Computed properties of DyFePt4 (P-6m2)

This crystal was modelled from DyFeNi4 (P-6m2) by replacing Ni by Pt.

How was it computed?
VASP relaxed the cell in PBEsol, with PBE PAW potentials (Fe, Dy, Pt), a 500 eV cutoff, Gaussian smearing of 0.1 eV. That geometry also served for all-electron PBE (FLEUR). A copy was also relaxed with the machine-learned potential PET-OMat-S.

Computing times, on virtual CPUs of a shared server
Method | k-points | One run
PBEsol (VASP) | 10×10×10 | not given
PBE (FLEUR) | 10×10×10 | 90 min on 8 CPUs
PET-OMat-S | n/a | under 1 s on 1 CPU
One run is the wall time to compute the 6-atom cell from scratch, at fixed geometry with those k-points, plus any analysis of its bands, orbitals and charges, which differs between methods.

A machine-learned potential finds that this structure, once disturbed, distorts and gains at least 50 meV per atom. PBEsol: Without U the 4f levels lie too near the Fermi level. PBE: The open 4f shell is treated as ordinary bands, which puts it at or too near the Fermi level, so gaps aren't realistic. The spins were started parallel, and another order may lie lower.

What does the calculation predict?
Method | Formation energy (eV/atom) | Spin moment per atom (μB) | Volume per atom (Å³) | Bulk modulus (GPa)
PBEsol | −0.532 | 1.24 | 17.21 | n/a
PET-OMat-S | −0.567 | n/a | 17.85 | 163
PBE | n/a | 1.26 | n/a | n/a

It has no band gap in PBEsol, and the states at the Fermi level are mainly Dy f and Pt d.

What is known of its stability?
At 0 K, PET-OMat-S finds a vibration that is very soft or unstable.

Where are the atoms?
The crystal is hexagonal (P-6m2). Its primitive cell in JSON:
{"lattice_angstrom": [[5.2832, 0.0, 0.0], [-2.6416, 4.5754, 0.0], [0.0, 0.0, 4.2721]], "species": ["Fe", "Pt", "Pt", "Pt", "Pt", "Dy"], "fractional": [[0.0, 0.0, 0.0], [0.3333, 0.6667, 0.0], [0.6716, 0.8358, 0.5], [0.1642, 0.8358, 0.5], [0.1642, 0.3284, 0.5], [0.6667, 0.3333, 0.0]]}